Crystal record: HgFeF5 (C2/c)

The starting structure is that of CdMnF5 (P21/c), with Mn replaced by Fe, and Cd replaced by Hg.

Method
VASP relaxed the atoms and the lattice in PBE+U, with PBE PAW potentials (F, Fe_pv, Hg), a 520 eV cutoff, Gaussian smearing of 0.05 eV, U = 5.3 eV on Fe d and 3×3×3 k-points along the computed cell's own vectors. r2SCAN was run once at that geometry, with no U, from the same starting spins. The spins are collinear and spin–orbit coupling is left out, so no moment has an orbital part. An atom's moment is the part within a sphere round it, so the atoms' moments needn't add up to the cell's. In a test, such moments on V to Ni lay typically 0.2 to 0.4 μB from measured ordered moments. In a test, a search of spin orders like the one below ended with antiparallel spins for three in four known antiferromagnets, and with parallel ones for seven in eight ferromagnets.

Computing times, on virtual CPUs of a shared server
Method | k-points | Work | Runs | Total CPU time
PBE+U (VASP) | 3×3×3 | 1 cell of 28 atoms, relaxed | 6 | 4.1 h
r2SCAN (VASP) | 3×3×3 | 1 cell of 28 atoms, fixed geometry | 1 | 2 h
A total includes any relaxation, mostly from another method's geometry, and further runs for band edges, spin states, other properties or references, whose cells and meshes can differ.

The PBE+U formation energy is against the pure elements, each relaxed by the same method but with no U on Fe. It includes the fitted corrections of Wang et al. (2021) that the Materials Project uses: −0.462 eV for each F and −2.256 eV for each Fe. In a test on known compounds, such values lay typically 0.05 eV per atom from measured enthalpies, and over 0.18 in one case of ten. It doesn't show whether the crystal is stable against other compounds.

Structure
The crystal is monoclinic (C2/c). Its 28-atom cell in extended XYZ format, in Å:
28
Lattice="7.8378 0 -0.0511 0 6.8179 0 -3.9092 0 8.2484" pbc="T T T"
F 0.117 4.868 0.138
F -1.837 5.359 4.262
F 3.924 3.591 4.086
F 5.878 6.635 -0.038
F -0.108 4.868 8.085
F 3.811 1.95 8.059
F 1.847 5.359 3.961
F -0.002 0.174 1.926
F 1.962 3.582 6.024
F 3.931 6.644 6.272
F 2.082 1.459 4.237
F 0.005 3.227 4.111
F -1.957 3.235 6.05
F 5.885 3.582 2.148
F 1.966 3.235 2.173
F 5.766 1.459 3.935
F 1.959 0.182 -0.013
F 3.917 6.644 1.9
F 4.036 1.95 0.112
F 0.012 0.174 6.297
Fe -1.955 3.409 4.124
Fe 3.919 0 -0.026
Fe 1.964 3.409 4.099
Fe 0 0 0
Hg 5.878 3.546 -0.038
Hg 0.005 0.138 4.111
Hg 3.924 6.68 4.086
Hg 1.959 3.271 -0.013

Spin moments in μB, in the same order of atoms:
PBE+U: 0.07 0.07 0.00 0.00 −0.07 0.07 −0.07 0.07 −0.07 0.07 −0.07 0.00 0.07 0.07 −0.07 0.07 0.00 −0.07 −0.07 −0.07 4.41 −4.41 −4.41 4.41 0.00 0.00 0.00 0.00
r2SCAN: 0.09 0.09 0.00 0.00 −0.09 0.09 −0.09 0.09 −0.09 0.09 −0.09 0.00 0.09 0.09 −0.09 0.09 0.00 −0.09 −0.09 −0.09 4.26 −4.26 −4.26 4.26 0.00 0.00 0.00 0.00

Results
Property | Method and value
Net spin moment of the 28-atom cell | PBE+U gives 0.00 μB, r2SCAN gives 0.00 μB
Formation energy | PBE+U gives −2.243 eV/atom
Volume | PBE+U gives 15.69 Å³ per atom

In PBE+U the state given has antiparallel spins that cancel, and a gap at the computed k-points. Its spins started with sizes of 5 μB on Fe. The crystal was first relaxed from a start with parallel spins, and two other patterns of signs were then tried at that geometry. The lower lay 46 meV per atom of Fe below the first state, so it was relaxed in its turn and is the one given. The first had parallel spins, with a net moment of 20.00 μB for this cell. An order that wasn't tried may lie lower. The relaxation kept the symmetry of the atoms and their starting spins. Any distortions of under 0.02 Å were then averaged out. The crystal started in the space group P21/c and ended in C2/c. That change may belong to this one state at 0 K, and need not be seen in a sample.